Relaxed structures: TaNbO5

Films of TaNbO5 with (010) faces were cut to different thicknesses. Each has the bulk's composition, and bare surfaces. Indices refer to the conventional cell of the ordered crystal (P21/m). The in-plane lattice was held at the bulk's, and all atoms relaxed.

TaNbO5 (P21/m), relaxed in PBE (VASP):
{"group": "P2_1/m", "cell": {"a": 3.95, "b": 3.855, "c": 13.068, "beta": 90.06}, "sites": [["Nb", "2e", 0.0592, 0.75, 0.8964], ["O", "2e", 0.0041, 0.25, 0.5649], ["O", "2e", 0.0043, 0.25, 0.9345], ["O", "2e", 0.0097, 0.75, 0.7509], ["O", "2e", 0.4871, 0.25, 0.101], ["O", "2e", 0.4882, 0.25, 0.3972], ["Ta", "2e", 0.0414, 0.75, 0.6046]]}

The (010) surface of TaNbO5 (P21/m), 3.9 Å film, relaxed in PBE (VASP):
14
Lattice="13.0678 0.0015 0 -0.0043 3.9501 0 0 0 14.9285" pbc="T T F"
O 7.882 1.941 6.348
O 11.706 1.925 6.348
O 0.68 3.812 6.39
O 5.824 3.866 6.392
Ta 7.879 0.075 6.817
Nb 11.711 0.147 6.849
O 9.795 3.88 6.97
O 3.269 0.072 7.958
Nb 1.353 3.805 8.079
Ta 5.184 3.877 8.112
O 7.239 0.085 8.536
O 12.384 0.14 8.538
O 1.358 2.027 8.58
O 5.181 2.011 8.581

The (010) surface of TaNbO5 (P21/m), 5.8 Å film, relaxed in PBE (VASP):
21
Lattice="13.0678 0.0015 0 -0.0043 3.9501 0 0 0 16.8569" pbc="T T F"
O 9.826 3.922 5.849
O 11.699 2.028 6.13
O 7.946 1.99 6.232
Ta 8.053 0.149 6.588
Nb 11.62 0.28 6.561
O 0.44 3.902 6.71
O 6.114 3.887 6.806
O 8.499 0.145 8.428
O 11.254 0.284 8.428
O 1.197 1.894 8.428
O 5.063 1.887 8.428
Nb 1.317 3.712 8.428
Ta 5.103 3.786 8.428
O 3.181 3.883 8.428
O 0.44 3.902 10.147
O 6.114 3.887 10.051
Ta 8.053 0.149 10.269
Nb 11.62 0.28 10.296
O 7.946 1.99 10.625
O 11.699 2.028 10.727
O 9.826 3.922 11.007

The (010) surface of TaNbO5 (P21/m), 7.7 Å film, relaxed in PBE (VASP):
28
Lattice="13.0678 0.0015 0 -0.0043 3.9501 0 0 0 18.7854" pbc="T T F"
O 7.87 1.921 6.248
O 11.704 1.912 6.236
O 0.597 3.816 6.456
O 5.889 3.843 6.464
O 9.79 3.842 6.54
Ta 7.865 0.082 6.687
Nb 11.695 0.146 6.705
O 3.241 3.866 7.999
Nb 1.345 3.692 8.164
Ta 5.13 3.784 8.199
O 1.28 1.886 8.366
O 5.201 1.896 8.382
O 7.53 0.047 8.52
O 12.072 0.064 8.52
O 0.991 3.887 10.265
O 5.534 3.905 10.265
O 7.862 2.056 10.403
O 11.783 2.065 10.419
Ta 7.933 0.167 10.587
Nb 11.719 0.26 10.621
O 9.822 0.086 10.787
Nb 1.369 3.806 12.081
Ta 5.198 3.87 12.099
O 3.274 0.11 12.245
O 7.174 0.108 12.321
O 12.467 0.135 12.329
O 1.36 2.04 12.55
O 5.194 2.031 12.538

The (010) surface of TaNbO5 (P21/m), 9.6 Å film, relaxed in PBE (VASP):
35
Lattice="13.0678 0.0015 0 -0.0043 3.9501 0 0 0 20.7139" pbc="T T F"
O 11.781 1.925 6.018
O 7.828 1.934 6.052
O 9.808 3.879 6.338
Ta 7.85 0.087 6.522
Nb 11.74 0.165 6.525
O 0.661 3.867 6.582
O 5.863 3.881 6.592
O 3.251 3.902 8.318
O 7.719 0.086 8.378
O 11.922 0.135 8.376
Nb 1.335 3.757 8.353
Ta 5.156 3.834 8.378
O 1.242 1.946 8.481
O 5.254 1.935 8.488
O 0.723 0.022 10.357
O 5.816 0.003 10.357
O 9.831 0.114 10.357
Ta 7.934 0.257 10.357
Nb 11.718 0.362 10.357
O 7.886 2.101 10.357
O 11.735 2.145 10.357
O 1.242 1.946 12.233
O 5.254 1.935 12.226
O 7.719 0.086 12.335
O 11.922 0.135 12.338
Ta 5.156 3.834 12.336
Nb 1.335 3.757 12.361
O 3.251 3.902 12.396
O 0.661 3.867 14.132
O 5.863 3.881 14.121
Ta 7.85 0.087 14.192
Nb 11.74 0.165 14.189
O 9.808 3.879 14.376
O 7.828 1.934 14.662
O 11.781 1.925 14.696
